Mg6ZnAl (Cmmm)

This crystal was built from Mg6InAl (P4/mmm) by replacing In by Zn, then rearranging the Al and Zn atoms into a pattern of space group Cmmm.

Method
The geometry is from r2SCAN (VASP, 450 eV cutoff) under symmetry constraints. Single-point runs followed with vdW-DF2 (VASP). Values from PBEsol (VASP) and the machine-learned potential MACE-MPA-0 follow a separate relaxation.

Computing times, on virtual CPUs of a shared Intel Xeon server
Method | k-points | One run
r2SCAN (VASP) | 6×4×6 | not given
r2SCAN (GPAW) | 6×4×6 | 61 min on 8 CPUs
PBEsol (VASP) | 6×4×6 | not given
vdW-DF2 (VASP) | 6×4×6 | not given
MACE-MPA-0 | n/a | under 1 s on 1 CPU
One run is the wall time to compute the 24-atom cell from scratch, at fixed geometry with those k-points, plus any analysis of its bands, orbitals and charges, which differs between methods.

vdW-DF2 is the second nonlocal van der Waals functional, made for molecules. The density of states is a broadened average over interpolated bands, and can be 20% or more from the value at the Fermi level itself. The k-mesh alone can make changes of about 3% in the density of states, so its trend here is hardly resolved.

Structure
Orthorhombic, Cmmm (No. 65), with a = 6.122 Å, b = 18.248 Å, c = 8.642 Å
Mg 4i (0, 0.3328, 0), 2a (0, 0, 0), 4j (0, 0.3341, 1/2), 2d (0, 0, 1/2), 8m (1/4, 1/4, 0.248), 16r (1/4, 0.0833, 0.250)
Al 4j (0, 0.1673, 1/2), 2b (0, 1/2, 0)
Zn 2c (0, 1/2, 1/2), 4i (0, 0.1662, 0)

Stability
At 0 K, MACE-MPA-0 finds no imaginary vibration in a supercell of 48 atoms.

Properties
Method | Formation energy (eV/atom) | Volume per atom (Å³) | Bulk modulus (GPa) | Density of states within 0.4 eV of E_F (states/eV per atom)
r2SCAN | 0.004 | 20.11 | n/a | 0.36
PBEsol | 0.003 | 20.18 | n/a | 0.40
MACE-MPA-0 | −0.008 | 20.70 | 45 | n/a
vdW-DF2 | n/a | n/a | n/a | 0.40

It has no band gap in r2SCAN.